Relaxed structures: Pb2InNbO6

Biaxial strain was applied to Pb2InNbO6 in the (100) plane. Positive strain is tensile. Indices refer to the conventional cell of the ordered crystal (Amm2). The atoms and the rest of the lattice relaxed, so that the only stress is the imposed one.

Pb2InNbO6 (Amm2), -2% biaxial strain in the (100) plane, relaxed in PBE (VASP):
{"group": "Amm2", "cell": {"a": 8.275, "b": 5.899, "c": 6.041}, "sites": [["In", "2b", 0.5, 0, 0.51], ["Nb", "2a", 0, 0, 0.4863], ["O", "4c", 0.2309, 0, 0.5643], ["O", "4d", 0, 0.2456, 0.2944], ["O", "4e", 0.5, 0.2233, 0.7986], ["Pb", "4c", 0.2733, 0, 0.9515]]}

Pb2InNbO6 (Amm2), -1% biaxial strain in the (100) plane, relaxed in PBE (VASP):
{"group": "Amm2", "cell": {"a": 8.212, "b": 5.959, "c": 6.103}, "sites": [["In", "2b", 0.5, 0, 0.5097], ["Nb", "2a", 0, 0, 0.4837], ["O", "4c", 0.2311, 0, 0.5662], ["O", "4d", 0, 0.2434, 0.295], ["O", "4e", 0.5, 0.2229, 0.8001], ["Pb", "4c", 0.273, 0, 0.9491]]}

Pb2InNbO6 (Amm2), +1% biaxial strain in the (100) plane, relaxed in PBE (VASP):
{"group": "Amm2", "cell": {"a": 8.092, "b": 6.08, "c": 6.226}, "sites": [["In", "2b", 0.5, 0, 0.5083], ["Nb", "2a", 0, 0, 0.4786], ["O", "4c", 0.2313, 0, 0.5696], ["O", "4d", 0, 0.239, 0.296], ["O", "4e", 0.5, 0.2221, 0.8036], ["Pb", "4c", 0.2725, 0, 0.9443]]}

Pb2InNbO6 (Amm2), +2% biaxial strain in the (100) plane, relaxed in PBE (VASP):
{"group": "Amm2", "cell": {"a": 8.035, "b": 6.14, "c": 6.288}, "sites": [["In", "2b", 0.5, 0, 0.5073], ["Nb", "2a", 0, 0, 0.4762], ["O", "4c", 0.2314, 0, 0.5712], ["O", "4d", 0, 0.2367, 0.2966], ["O", "4e", 0.5, 0.2217, 0.8055], ["Pb", "4c", 0.2722, 0, 0.9419]]}

Pb2InNbO6 (Amm2), +2% biaxial strain in the (100) plane, other dimensions held, relaxed in PBE (VASP):
{"group": "Amm2", "cell": {"a": 8.151, "b": 6.14, "c": 6.288}, "sites": [["In", "2b", 0.5, 0, 0.5075], ["Nb", "2a", 0, 0, 0.4785], ["O", "4c", 0.2309, 0, 0.57], ["O", "4d", 0, 0.2365, 0.2988], ["O", "4e", 0.5, 0.2212, 0.8055], ["Pb", "4c", 0.2732, 0, 0.9396]]}
